Computed properties of Li4Al4SiGe3 (P-43m)

Li4Al4SiGe3 was built from LiAlGe (F-43m) by replacing 25% of the Ge by Si in an ordered pattern.

How was it computed?
We optimised the atoms and lattice with plane-wave PBEsol in VASP, keeping the symmetry. We then ran the hybrid PBE0 (VASP) on the result. For comparison we relaxed it with the machine-learned potential PET-OMAD-S.

Computing times, on virtual CPUs of a shared Intel Xeon server
Method | k-points | One run
PBEsol (VASP) | 4×4×4 | 50 s on 1 CPU
PBE0 (VASP) | 3×3×3 | 65 s on 1 CPU
PET-OMAD-S | n/a | under 1 s on 1 CPU
One run is the wall time to compute the 12-atom cell from scratch, at fixed geometry with those k-points, plus any analysis of its bands, orbitals and charges, which differs between methods.

The thermal expansion is from quasi-harmonic theory to first order, for the perfect crystal. Against 85 measured crystals, PBEsol's mean coefficient was typically 8% off in insulators and 12% in metals, mostly too low, and one time in ten a quarter off or more. The phonons were computed in supercells, with k-meshes of their own. The learned potential's expansion is only a rough guide: typically 10% off PBEsol's, and at times a third or more.

Where are the atoms?
{"space_group": "P-43m (No. 215)", "abc_angstrom": [5.939, 5.939, 5.939], "angles": [90, 90, 90], "sites": [["Li", "4e", 0.2504, 0.2504, 0.2504], ["Al", "4e", 0.2482, 0.2482, 0.7518], ["Si", "1a", 0, 0, 0], ["Ge", "3c", 0, 0.5, 0.5]]}

What does the calculation predict?
Property | Method and value
Band gap (eV) | PBEsol gives 0.00, PBE0 gives 0.98
Formation energy (eV/atom) | PBEsol gives −0.280, PET-OMAD-S gives −0.275
Volume per atom (Å³) | PBEsol gives 17.46, PET-OMAD-S gives 17.47
Mean linear thermal expansion coefficient at 300 K (10⁻⁶/K) | PBEsol gives 12.8, PET-OMAD-S gives 13.4

It has no band gap in PBEsol.

What is known of its stability?
At 0 K, PBEsol finds no imaginary vibration at the zone centre.